Relaxed structures: Ta23TiAl6C18

A second Ti atom was put on Ta sites at different distances from the first, in Ti-doped Ta4AlC3. All runs used one cell of 48 atoms, in which the atoms and the lattice relaxed.

Ta23TiAl6C18 (P31m), relaxed in r2SCAN:
{"group": "P31m", "cell": {"a": 5.4, "c": 24.179}, "sites": [["Al", "1a", 0, 0, 0.7504], ["Al", "2b", "1/3", "2/3", 0.7505], ["Al", "3c", 0, 0.3333, 0.2498], ["C", "1a", 0, 0, 0.1075], ["C", "1a", 0, 0, 0.3921], ["C", "2b", "1/3", "2/3", 0.1072], ["C", "2b", "1/3", "2/3", 0.3921], ["C", "3c", 0, 0.3304, 0.8929], ["C", "3c", 0, 0.3334, 0.6082], ["C", "3c", 0, 0.6667, 0.5001], ["C", "3c", 0, 0.6684, 0.9996], ["Ta", "1a", 0, 0, 0.5554], ["Ta", "2b", "1/3", "2/3", 0.5554], ["Ta", "2b", "1/3", "2/3", 0.945], ["Ta", "3c", 0, 0.3319, 0.0543], ["Ta", "3c", 0, 0.3333, 0.4448], ["Ta", "3c", 0, 0.6666, 0.1572], ["Ta", "3c", 0, 0.6667, 0.6578], ["Ta", "3c", 0, 0.6667, 0.3425], ["Ta", "3c", 0, 0.6683, 0.8426], ["Ti", "1a", 0, 0, 0.9451]]}

Ta23TiAl6C18 (P31m), relaxed in PBEsol:
{"group": "P31m", "cell": {"a": 5.375, "c": 24.075}, "sites": [["Al", "1a", 0, 0, 0.7505], ["Al", "2b", "1/3", "2/3", 0.7505], ["Al", "3c", 0, 0.3333, 0.2497], ["C", "1a", 0, 0, 0.1074], ["C", "1a", 0, 0, 0.392], ["C", "2b", "1/3", "2/3", 0.1072], ["C", "2b", "1/3", "2/3", 0.392], ["C", "3c", 0, 0.33, 0.8929], ["C", "3c", 0, 0.3334, 0.6082], ["C", "3c", 0, 0.6667, 0.5001], ["C", "3c", 0, 0.6689, 0.9995], ["Ta", "1a", 0, 0, 0.5554], ["Ta", "2b", "1/3", "2/3", 0.5553], ["Ta", "2b", "1/3", "2/3", 0.9451], ["Ta", "3c", 0, 0.3322, 0.0541], ["Ta", "3c", 0, 0.3333, 0.4449], ["Ta", "3c", 0, 0.6666, 0.157], ["Ta", "3c", 0, 0.6667, 0.6576], ["Ta", "3c", 0, 0.6667, 0.3426], ["Ta", "3c", 0, 0.6679, 0.8428], ["Ti", "1a", 0, 0, 0.9451]]}

Ta11TiAl3C9 (Cm), close pair, relaxed in r2SCAN:
{"group": "Cm", "cell": {"a": 5.396, "b": 9.347, "c": 24.15, "beta": 90.0}, "sites": [["Al", "2a", 0.1668, 0.5, 0.7503], ["Al", "2a", 0.3313, 0, 0.2489], ["Al", "4b", 0.1666, 0.1666, 0.7503], ["Al", "4b", 0.3343, 0.3343, 0.2488], ["C", "2a", 0.002, 0, 0.0006], ["C", "2a", 0.1659, 0.5, 0.1081], ["C", "2a", 0.1668, 0.5, 0.3914], ["C", "2a", 0.3334, 0, 0.6077], ["C", "2a", 0.3335, 0, 0.893], ["C", "2a", 0.5, 0.5, 0.4996], ["C", "4b", 0.1666, 0.1666, 0.3914], ["C", "4b", 0.1669, 0.1647, 0.1081], ["C", "4b", 0.3333, 0.3333, 0.6078], ["C", "4b", 0.3334, 0.3333, 0.8932], ["C", "4b", 0.4992, 0.1657, 0.0008], ["C", "4b", 0.5, "1/6", 0.4996], ["Ta", "2a", 0, 0, 0.8428], ["Ta", "2a", 0, 0, 0.6574], ["Ta", "2a", 0.1653, 0.5, 0.9464], ["Ta", "2a", "1/6", 0.5, 0.555], ["Ta", "2a", 0.333, 0, 0.4441], ["Ta", "2a", 0.4999, 0.5, 0.3414], ["Ta", "4b", 0, 0.3333, 0.6574], ["Ta", "4b", 0.0001, 0.3333, 0.8428], ["Ta", "4b", 0.1666, 0.1667, 0.555], ["Ta", "4b", 0.1675, 0.166, 0.9464], ["Ta", "4b", 0.3335, 0.3335, 0.4441], ["Ta", "4b", 0.3343, 0.3341, 0.0557], ["Ta", "4b", 0.4988, 0.1658, 0.1574], ["Ta", "4b", 0.4999, 0.1667, 0.3418], ["Ti", "2a", 0.0016, 0, 0.1566], ["Ti", "2a", 0.3318, 0, 0.0555]]}

Ta11TiAl3C9 (Cm), close pair, relaxed in PBEsol:
{"group": "Cm", "cell": {"a": 5.371, "b": 9.304, "c": 24.044, "beta": 90.0}, "sites": [["Al", "2a", 0.1694, 0.5, 0.7513], ["Al", "2a", 0.3332, 0, 0.2497], ["Al", "4b", 0.1654, 0.1654, 0.7513], ["Al", "4b", 0.3333, 0.3334, 0.2497], ["C", "2a", 0, 0, 0.5004], ["C", "2a", 0.1666, 0.5, 0.107], ["C", "2a", 0.1666, 0.5, 0.3922], ["C", "2a", 0.3333, 0, 0.6087], ["C", "2a", 0.3343, 0, 0.8919], ["C", "2a", 0.4976, 0.5, 0.9992], ["C", "4b", 0, "1/3", 0.5005], ["C", "4b", 0.0011, 0.3345, 0.999], ["C", "4b", 0.1666, 0.1667, 0.1068], ["C", "4b", 0.1667, 0.1667, 0.3922], ["C", "4b", 0.333, 0.3356, 0.8919], ["C", "4b", 0.3334, 0.3334, 0.6087], ["Ta", "2a", 0, 0, 0.157], ["Ta", "2a", 0.0001, 0, 0.6584], ["Ta", "2a", 0.1669, 0.5, 0.5558], ["Ta", "2a", 0.3333, 0, 0.4451], ["Ta", "2a", 0.3344, 0, 0.0535], ["Ta", "2a", 0.5, 0.5, 0.3427], ["Ta", "4b", 0, 0.3333, 0.6581], ["Ta", "4b", 0.001, 0.334, 0.8427], ["Ta", "4b", 0.1659, 0.166, 0.9444], ["Ta", "4b", 0.1666, 0.1666, 0.5558], ["Ta", "4b", 0.3326, 0.3339, 0.0535], ["Ta", "4b", 0.3333, 0.3333, 0.4451], ["Ta", "4b", 0.4999, 0.1667, 0.157], ["Ta", "4b", 0.5, 0.1667, 0.3427], ["Ti", "2a", 0.168, 0.5, 0.9445], ["Ti", "2a", 0.4988, 0.5, 0.8437]]}

Ta11TiAl3C9 (Cm), middle pair, relaxed in r2SCAN:
{"group": "Cm", "cell": {"a": 5.395, "b": 9.344, "c": 24.16, "beta": 90.0}, "sites": [["Al", "2a", 0.1681, 0.5, 0.7509], ["Al", "2a", 0.3331, 0, 0.2495], ["Al", "4b", 0.166, 0.1659, 0.7509], ["Al", "4b", 0.3334, 0.3334, 0.2495], ["C", "2a", 0, 0, 0.5001], ["C", "2a", 0.0019, 0, 0.0003], ["C", "2a", 0.1638, 0.5, 0.1068], ["C", "2a", 0.1666, 0.5, 0.392], ["C", "2a", 0.3312, 0, 0.8916], ["C", "2a", 0.3331, 0, 0.6083], ["C", "4b", 0, 0.3333, 0.5002], ["C", "4b", 0.1667, 0.1667, 0.392], ["C", "4b", 0.168, 0.1653, 0.1068], ["C", "4b", 0.3334, 0.3334, 0.6083], ["C", "4b", 0.3344, 0.3344, 0.8918], ["C", "4b", 0.4991, 0.1658, 0], ["Ta", "2a", 0, 0, 0.6583], ["Ta", "2a", 0.0015, 0, 0.1574], ["Ta", "2a", 0.1668, 0.5, 0.9451], ["Ta", "2a", 0.167, 0.5, 0.5556], ["Ta", "2a", 0.3333, 0, 0.4448], ["Ta", "2a", 0.5, 0.5, 0.3423], ["Ta", "4b", 0, 0.3333, 0.6579], ["Ta", "4b", 0.0001, 0.3333, 0.8427], ["Ta", "4b", 0.1665, 0.1665, 0.5556], ["Ta", "4b", 0.1667, 0.1652, 0.9451], ["Ta", "4b", 0.3333, 0.3333, 0.0545], ["Ta", "4b", "1/3", 0.3333, 0.4448], ["Ta", "4b", 0.4992, 0.1659, 0.1574], ["Ta", "4b", 0.5, 0.1667, 0.3423], ["Ti", "2a", 0.3333, 0, 0.0543], ["Ti", "2a", 0.4999, 0.5, 0.8434]]}

Ta11TiAl3C9 (Cm), middle pair, relaxed in PBEsol:
{"group": "Cm", "cell": {"a": 5.37, "b": 9.301, "c": 24.054, "beta": 90.0}, "sites": [["Al", "2a", 0.1689, 0.5, 0.7511], ["Al", "2a", 0.3332, 0, 0.2495], ["Al", "4b", 0.1656, 0.1655, 0.7511], ["Al", "4b", 0.3334, 0.3334, 0.2494], ["C", "2a", 0, 0, 0.5001], ["C", "2a", 0.0024, 0, 0.0003], ["C", "2a", 0.1635, 0.5, 0.1067], ["C", "2a", 0.1667, 0.5, 0.3919], ["C", "2a", 0.331, 0, 0.8916], ["C", "2a", 0.3332, 0, 0.6085], ["C", "4b", 0, 0.3333, 0.5002], ["C", "4b", 0.1667, 0.1667, 0.3919], ["C", "4b", 0.1682, 0.1651, 0.1067], ["C", "4b", 0.3334, 0.3334, 0.6084], ["C", "4b", 0.3345, 0.3345, 0.8918], ["C", "4b", 0.4988, 0.1655, 0], ["Ta", "2a", 0, 0, 0.6581], ["Ta", "2a", 0.0012, 0, 0.1571], ["Ta", "2a", 0.1668, 0.5, 0.9452], ["Ta", "2a", 0.1669, 0.5, 0.5555], ["Ta", "2a", 0.3333, 0, 0.4449], ["Ta", "2a", 0.5, 0.5, 0.3424], ["Ta", "4b", 0, 0.3333, 0.6578], ["Ta", "4b", 0.0001, 0.3333, 0.8428], ["Ta", "4b", 0.1666, 0.1665, 0.5555], ["Ta", "4b", 0.1667, 0.1655, 0.9452], ["Ta", "4b", 0.3333, 0.3333, 0.0543], ["Ta", "4b", 0.3333, 0.3333, 0.4449], ["Ta", "4b", 0.4994, 0.1661, 0.1571], ["Ta", "4b", 0.5, 0.1667, 0.3424], ["Ti", "2a", 0.3333, 0, 0.0543], ["Ti", "2a", 0.4999, 0.5, 0.8438]]}

Ta11TiAl3C9 (Cm), far pair, relaxed in r2SCAN:
{"group": "Cm", "cell": {"a": 5.395, "b": 9.344, "c": 24.159, "beta": 90.0}, "sites": [["Al", "2a", 0.1686, 0.5, 0.2503], ["Al", "2a", 0.3333, 0, 0.7502], ["Al", "4b", 0.1657, 0.1657, 0.2502], ["Al", "4b", 0.3333, 0.3334, 0.7502], ["C", "2a", 0.1666, 0.5, 0.8927], ["C", "2a", 0.1666, 0.5, 0.6075], ["C", "2a", 0.3311, 0, 0.391], ["C", "2a", 0.3362, 0, 0.1075], ["C", "2a", 0.4983, 0.5, 0.0006], ["C", "2a", 0.5, 0.5, 0.4998], ["C", "4b", 0.0009, 0.3342, 0.0006], ["C", "4b", 0.1667, 0.1667, 0.6076], ["C", "4b", 0.1667, 0.1667, 0.8929], ["C", "4b", 0.3319, 0.3348, 0.1075], ["C", "4b", 0.3344, 0.3345, 0.391], ["C", "4b", 0.5, 0.1667, 0.4995], ["Ta", "2a", 0.0001, 0, 0.8428], ["Ta", "2a", 0.1682, 0.5, 0.444], ["Ta", "2a", 0.3334, 0, 0.5546], ["Ta", "2a", 0.3347, 0, 0.9459], ["Ta", "2a", 0.4985, 0.5, 0.1581], ["Ta", "2a", 0.5, 0.5, 0.6574], ["Ta", "4b", 0.0009, 0.3341, 0.1578], ["Ta", "4b", 0.1658, 0.1659, 0.444], ["Ta", "4b", 0.1666, 0.1666, 0.0554], ["Ta", "4b", 0.3326, 0.334, 0.9459], ["Ta", "4b", 0.3333, 0.3333, 0.5546], ["Ta", "4b", 0.4999, 0.1667, 0.8428], ["Ta", "4b", 0.5, 0.1667, 0.3422], ["Ta", "4b", 0.5, 0.1667, 0.6575], ["Ti", "2a", 0.1669, 0.5, 0.0553], ["Ti", "2a", 0.5, 0.5, 0.3429]]}

Ta11TiAl3C9 (Cm), far pair, relaxed in PBEsol:
{"group": "Cm", "cell": {"a": 5.37, "b": 9.301, "c": 24.053, "beta": 90.0}, "sites": [["Al", "2a", 0.1693, 0.5, 0.2503], ["Al", "2a", 0.3333, 0, 0.7502], ["Al", "4b", 0.1653, 0.1653, 0.2503], ["Al", "4b", 0.3333, 0.3334, 0.7502], ["C", "2a", 0.1666, 0.5, 0.8927], ["C", "2a", 0.1667, 0.5, 0.6076], ["C", "2a", 0.3308, 0, 0.3908], ["C", "2a", 0.3366, 0, 0.1076], ["C", "2a", 0.4977, 0.5, 0.0007], ["C", "2a", 0.5, 0.5, 0.4997], ["C", "4b", 0.0011, 0.3345, 0.0008], ["C", "4b", 0.1667, 0.1667, 0.6076], ["C", "4b", 0.1667, 0.1667, 0.8929], ["C", "4b", 0.3317, 0.335, 0.1076], ["C", "4b", 0.3346, 0.3346, 0.3908], ["C", "4b", 0.5, 0.1667, 0.4994], ["Ta", "2a", 0.0001, 0, 0.843], ["Ta", "2a", 0.1679, 0.5, 0.444], ["Ta", "2a", 0.3335, 0, 0.5545], ["Ta", "2a", 0.3345, 0, 0.9461], ["Ta", "2a", 0.4988, 0.5, 0.1578], ["Ta", "2a", 0.5, 0.5, 0.6573], ["Ta", "4b", 0.0007, 0.3339, 0.1576], ["Ta", "4b", 0.166, 0.166, 0.444], ["Ta", "4b", 0.1666, 0.1666, 0.0553], ["Ta", "4b", 0.3328, 0.3339, 0.9461], ["Ta", "4b", 0.3333, 0.3333, 0.5545], ["Ta", "4b", 0.4999, 0.1667, 0.843], ["Ta", "4b", 0.5, 0.1667, 0.3422], ["Ta", "4b", 0.5, 0.1667, 0.6573], ["Ti", "2a", 0.1669, 0.5, 0.0553], ["Ti", "2a", 0.5, 0.5, 0.3432]]}
